Orthorhombic V3Ni2Si3 from first principles

The starting structure is that of Hf3Ni2Si3 (Cmcm), with Hf replaced by V.

VASP relaxed the atoms and the lattice in PBE, with PBE PAW potentials (Si, V_pv, Ni_pv), a 520 eV cutoff, Gaussian smearing of 0.1 eV and 8×8×2 k-points along the computed cell's own vectors. The spins are collinear and spin–orbit coupling is left out, so no moment has an orbital part. An atom's moment is the part within a sphere round it, so the atoms' moments needn't add up to the cell's.

Computing times, on virtual CPUs of a shared Intel Xeon server
Method | k-points | Work | Runs | Total CPU time
PBE (VASP) | 8×8×2 | 1 cell of 16 atoms, relaxed | 6 | 4.4 h
A total includes any relaxation, mostly from another method's geometry, and further runs for band edges, spin states, other properties or references, whose cells and meshes can differ.

The PBE formation energy is against the pure elements, each relaxed by the same method, and has no fitted corrections. In a test on known compounds, such values lay typically 0.05 eV per atom from measured enthalpies, and over 0.18 in one case of ten. It doesn't show whether the crystal is stable against other compounds.

The crystal is orthorhombic, Cmcm (No. 63), with a = 3.533 Å, b = 9.586 Å, c = 11.960 Å. These and the sites are of the conventional cell, and the computed one has 16 atoms.

Element | Site | Position | Spin moment in PBE (μB)
Si | 4c | 0, 0.1446, 3/4 | 0.00
Si | 8f | 0, 0.1088, 0.0409 | 0.00
V | 4c | 0, 0.1291, 1/4 | 0.00
V | 8f | 0, 0.4458, 0.1192 | 0.00
Ni | 8f | 0, 0.7269, 0.0941 | 0.00

Net spin moment of the 16-atom cell: PBE gives 0.00 μB
Formation energy: PBE gives −0.506 eV/atom
Volume: PBE gives 12.66 Å³ per atom

In PBE the state given has no atom with a moment of 0.1 μB or more, and no gap or one of under 0.1 eV. Its spins started with sizes of 2.5 μB on V and 1.5 μB on Ni. The crystal was first relaxed from a start with parallel spins, and two other patterns of signs were then tried at that geometry. Both ended with much the same moments as the first. An order that wasn't tried may lie lower. The relaxation kept the symmetry of the atoms and their starting spins. Any distortions of under 0.02 Å were then averaged out.